Relaxed structures: SmCu2Sn2

Films of SmCu2Sn2 with (100) faces were cut to different thicknesses. Each has the bulk's composition, and bare surfaces. The in-plane lattice was held at the bulk's, and all atoms relaxed.

SmCu2Sn2 (P4/nmm), spin-polarized, relaxed in PBEsol:
{"group": "P4/nmm", "origin": 2, "cell": {"a": 4.428, "c": 10.487}, "sites": [["Cu", "2a", 0.25, 0.75, 0], ["Cu", "2c", 0.25, 0.25, 0.3653], ["Sm", "2c", 0.25, 0.25, 0.7599], ["Sn", "2b", 0.25, 0.75, 0.5], ["Sn", "2c", 0.25, 0.25, 0.1266]]}

The (100) surface of SmCu2Sn2 (P4/nmm), 4.4 Å film, spin-polarized, relaxed in PBEsol:
10
Lattice="4.4277 0 0 0 10.4867 0 0 0 15.2124" pbc="T T F"
Sn 0 1.178 6.1
Sn 2.214 5.243 6.421
Cu 0 3.711 6.696
Cu 2.214 0.015 6.834
Sm 0 7.979 6.815
Sm 2.214 2.507 8.397
Cu 0 10.472 8.379
Cu 2.214 6.775 8.516
Sn 0 5.244 8.792
Sn 2.214 9.309 9.112

The (100) surface of SmCu2Sn2 (P4/nmm), 6.6 Å film, spin-polarized, relaxed in PBEsol:
15
Lattice="4.4277 0 0 0 10.4867 0 0 0 17.4249" pbc="T T F"
Sn 2.214 5.317 6.137
Cu 0 3.994 6.444
Sm 0 7.727 6.568
Sn 0 1.454 6.702
Cu 2.214 0.248 7.255
Sm 2.214 2.902 8.712
Sn 0 5.171 8.712
Cu 2.214 6.272 8.712
Sn 2.214 8.708 8.712
Cu 0 10.27 8.712
Cu 2.214 0.248 10.17
Sn 0 1.454 10.722
Sm 0 7.727 10.856
Cu 0 3.994 10.981
Sn 2.214 5.317 11.288
